Relaxed structures: HfZr3O8

Biaxial strain was applied to HfZr3O8 in the (001) plane. Positive strain is tensile. The atoms and the rest of the lattice relaxed, so that the only stress is the imposed one.

HfZr3O8 (I-42m), -1.2% biaxial strain in the (001) plane, relaxed in PBE (ABINIT):
{"group": "I-42m", "cell": {"a": 5.048, "c": 10.603}, "sites": [["Hf", "2a", 0, 0, 0], ["O", "8i", 0.2482, 0.2482, 0.0968], ["O", "8i", 0.2487, 0.2487, 0.3475], ["Zr", "2b", 0, 0, 0.5], ["Zr", "4d", 0, 0.5, 0.25]]}

HfZr3O8 (I-42m), -2.4% biaxial strain in the (001) plane, relaxed in PBE (ABINIT):
{"group": "I-42m", "cell": {"a": 4.986, "c": 10.672}, "sites": [["Hf", "2a", 0, 0, 0], ["O", "8i", 0.2482, 0.2482, 0.0973], ["O", "8i", 0.2488, 0.2488, 0.3481], ["Zr", "2b", 0, 0, 0.5], ["Zr", "4d", 0, 0.5, 0.25]]}

HfZr3O8 (I-42m), -3.6% biaxial strain in the (001) plane, relaxed in PBE (ABINIT):
{"group": "I-42m", "cell": {"a": 4.925, "c": 10.756}, "sites": [["Hf", "2a", 0, 0, 0], ["O", "8i", 0.2483, 0.2483, 0.0976], ["O", "8i", 0.2489, 0.2489, 0.3483], ["Zr", "2b", 0, 0, 0.5], ["Zr", "4d", 0, 0.5, 0.25]]}

HfZr3O8 (I-42m), -3.6% biaxial strain in the (001) plane, other dimensions held, relaxed in PBE (ABINIT):
{"group": "I-42m", "cell": {"a": 4.925, "c": 10.545}, "sites": [["Hf", "2a", 0, 0, 0], ["O", "8i", 0.2484, 0.2484, 0.1006], ["O", "8i", 0.2493, 0.2493, 0.3514], ["Zr", "2b", 0, 0, 0.5], ["Zr", "4d", 0, 0.5, 0.25]]}
